Relaxed structures: GeSSe

In GeSSe, every Ge atom was replaced by Si or Sn. Each began in the structure of GeSSe, and the atoms and the lattice relaxed within its symmetry.

GeSSe (I212121), relaxed in r2SCAN (our DFT code):
{"group": "I2_12_12_1", "cell": {"a": 5.719, "b": 5.93, "c": 9.286}, "sites": [["Ge", "4c", 0, 0.25, 0.3776], ["S", "4b", 0.25, 0.4682, 0.5], ["Se", "4a", 0.2457, 0, 0.25]]}

GeSSe (I212121), relaxed in HSE06 (VASP):
{"group": "I2_12_12_1", "cell": {"a": 5.748, "b": 5.976, "c": 9.285}, "sites": [["Ge", "4c", 0, 0.25, 0.3776], ["S", "4b", 0.25, 0.4633, 0.5], ["Se", "4a", 0.2412, 0, 0.25]]}

SiSSe (I212121), relaxed in r2SCAN (our DFT code):
{"group": "I2_12_12_1", "cell": {"a": 5.622, "b": 5.828, "c": 8.946}, "sites": [["S", "4b", 0.25, 0.4577, 0.5], ["Se", "4a", 0.2348, 0, 0.25], ["Si", "4c", 0, 0.25, 0.3789]]}

SiSSe (I212121), relaxed in HSE06 (VASP):
{"group": "I2_12_12_1", "cell": {"a": 5.64, "b": 5.862, "c": 8.915}, "sites": [["S", "4b", 0.25, 0.4541, 0.5], ["Se", "4a", 0.2315, 0, 0.25], ["Si", "4c", 0, 0.25, 0.379]]}

SnSSe (I212121), relaxed in r2SCAN (our DFT code):
{"group": "I2_12_12_1", "cell": {"a": 5.938, "b": 6.12, "c": 10.174}, "sites": [["S", "4b", 0.25, 0.4855, 0.5], ["Se", "4a", 0.2368, 0, 0.75], ["Sn", "4c", 0, 0.25, 0.3766]]}

SnSSe (I212121), relaxed in PBEsol (our DFT code):
{"group": "I2_12_12_1", "cell": {"a": 5.719, "b": 5.891, "c": 10.346}, "sites": [["S", "4b", 0.25, 0.4989, 0], ["Se", "4a", 0.2194, 0, 0.75], ["Sn", "4c", 0, 0.25, 0.3766]]}

SnSSe (I212121), held on the lattice of GeSSe, relaxed in r2SCAN (our DFT code):
{"group": "I2_12_12_1", "cell": {"a": 5.719, "b": 5.93, "c": 9.286}, "sites": [["S", "4b", 0.25, 0.4908, 0], ["Se", "4a", 0.2105, 0, 0.75], ["Sn", "4c", 0, 0.25, 0.3751]]}

SnSSe (I212121), held on the lattice of GeSSe, relaxed in PBEsol (our DFT code):
{"group": "I2_12_12_1", "cell": {"a": 5.596, "b": 5.806, "c": 9.308}, "sites": [["S", "4b", 0.25, 0.4797, 0], ["Se", "4a", 0.197, 0, 0.75], ["Sn", "4c", 0, 0.25, 0.3748]]}

SnSSe (I212121), held on the lattice of GeSSe, relaxed in HSE06 (VASP):
{"group": "I2_12_12_1", "cell": {"a": 5.748, "b": 5.977, "c": 9.273}, "sites": [["S", "4b", 0.25, 0.4964, 0], ["Se", "4a", 0.2154, 0, 0.75], ["Sn", "4c", 0, 0.25, 0.3751]]}
